Relaxed structures: Ba2CuZn

Films of Ba2CuZn were cut with (10-10) or (10-11) faces. Each has the bulk's composition, and bare surfaces. Indices refer to the conventional cell of the ordered crystal (P63/mmc). The in-plane lattice was held at the bulk's, and all atoms relaxed.

Ba2CuZn (P63/mmc), relaxed in WC (SIESTA):
{"group": "P6_3/mmc", "cell": {"a": 4.415, "c": 16.273}, "sites": [["Ba", "4f", "1/3", "2/3", 0.6219], ["Cu", "2b", 0, 0, 0.25], ["Zn", "2c", "1/3", "2/3", 0.25]]}

The (10-10) surface of Ba2CuZn (P63/mmc), 11.5 Å film, relaxed in r2SCAN (our DFT code):
24
Lattice="4.5335 0 0 0 17.0688 0 0 0 23.2436" pbc="T T F"
Zn 0 4.267 6.52
Ba 0 10.757 6.563
Ba 0 14.847 6.563
Cu 2.267 4.267 7.633
Cu 2.267 12.802 7.909
Ba 0 2.055 8.867
Ba 0 6.48 8.867
Zn 0 12.802 9.165
Zn 2.267 4.267 10.135
Ba 2.267 10.675 10.45
Ba 2.267 14.929 10.45
Cu 0 4.267 11.398
Cu 0 12.802 11.845
Ba 2.267 2.14 12.793
Ba 2.267 6.394 12.793
Zn 2.267 12.802 13.109
Zn 0 4.267 14.079
Ba 0 10.589 14.377
Ba 0 15.014 14.377
Cu 2.267 4.267 15.334
Cu 2.267 12.802 15.611
Ba 0 2.222 16.68
Ba 0 6.312 16.68
Zn 0 12.802 16.724

The (10-10) surface of Ba2CuZn (P63/mmc), 11.5 Å film, relaxed in PBEsol (our DFT code):
24
Lattice="4.4552 0 0 0 16.4691 0 0 0 23.2436" pbc="T T F"
Zn 0 4.117 6.596
Ba 0 10.322 6.623
Ba 0 14.382 6.623
Cu 2.228 4.117 7.735
Cu 2.228 12.352 7.899
Ba 0 1.979 8.978
Ba 0 6.255 8.978
Zn 0 12.352 9.158
Zn 2.228 4.117 10.231
Ba 2.228 10.264 10.416
Ba 2.228 14.439 10.416
Cu 0 4.117 11.478
Cu 0 12.352 11.765
Ba 2.228 2.03 12.828
Ba 2.228 6.205 12.828
Zn 2.228 12.352 13.013
Zn 0 4.117 14.085
Ba 0 10.214 14.266
Ba 0 14.49 14.266
Cu 2.228 4.117 15.345
Cu 2.228 12.352 15.509
Ba 0 2.087 16.621
Ba 0 6.147 16.621
Zn 0 12.352 16.647

The (10-10) surface of Ba2CuZn (P63/mmc), 11.5 Å film, relaxed in WC (SIESTA):
24
Lattice="4.4162 0 0 0 16.2219 0 0 0 23.2436" pbc="T T F"
Zn 0 4.055 6.576
Ba 0 10.109 6.832
Ba 0 14.224 6.832
Cu 2.208 4.055 7.663
Cu 2.208 12.166 7.997
Ba 0 1.923 8.963
Ba 0 6.188 8.963
Zn 0 12.166 9.274
Zn 2.208 4.055 10.164
Ba 2.208 10.05 10.497
Ba 2.208 14.282 10.497
Cu 0 4.055 11.417
Cu 0 12.166 11.827
Ba 2.208 1.94 12.746
Ba 2.208 6.171 12.746
Zn 2.208 12.166 13.08
Zn 0 4.055 13.97
Ba 0 10.034 14.28
Ba 0 14.299 14.28
Cu 2.208 4.055 15.247
Cu 2.208 12.166 15.581
Ba 0 1.998 16.411
Ba 0 6.113 16.411
Zn 0 12.166 16.668

The (10-11) surface of Ba2CuZn (P63/mmc), 11.2 Å film, relaxed in r2SCAN (our DFT code):
24
Lattice="4.5335 0 0 -2.2667 17.5146 0 0 0 23.8983" pbc="T T F"
Ba 0 11.355 6.408
Ba 2.267 2.405 7.189
Cu 2.267 13.152 7.733
Zn 0 4.569 8.071
Zn 0 13.571 8.682
Cu 2.267 4.934 9.105
Ba 2.267 15.976 9.169
Ba 0 7.405 9.565
Ba 2.267 11.775 10.464
Ba 0 3.176 10.989
Cu 0 14.276 11.145
Zn 2.267 5.714 11.517
Zn 2.267 14.487 12.381
Cu 0 5.925 12.754
Ba 0 17.025 12.909
Ba 2.267 8.425 13.434
Ba 0 12.795 14.333
Ba 2.267 4.225 14.729
Cu 2.267 15.267 14.793
Zn 0 6.629 15.217
Zn 0 15.631 15.827
Cu 2.267 7.048 16.165
Ba 0 0.281 16.709
Ba 0 8.846 17.49

The (10-11) surface of Ba2CuZn (P63/mmc), 11.2 Å film, relaxed in PBEsol (our DFT code):
24
Lattice="4.4552 0 0 -2.2276 16.915 0 0 0 23.8983" pbc="T T F"
Ba 0 10.783 6.525
Ba 2.228 2.22 7.249
Cu 2.228 12.664 7.711
Zn 0 4.431 8.034
Zn 0 13.101 8.666
Cu 2.228 4.757 9.112
Ba 2.228 15.448 9.279
Ba 0 7.16 9.708
Ba 2.228 11.346 10.418
Ba 0 3.055 10.922
Cu 0 13.784 11.125
Zn 2.228 5.499 11.538
Zn 2.228 14.01 12.36
Cu 0 5.725 12.773
Ba 0 16.454 12.976
Ba 2.228 8.163 13.48
Ba 0 12.349 14.19
Ba 2.228 4.061 14.619
Cu 2.228 14.751 14.787
Zn 0 6.408 15.232
Zn 0 15.078 15.865
Cu 2.228 6.845 16.187
Ba 0 0.374 16.649
Ba 0 8.726 17.374
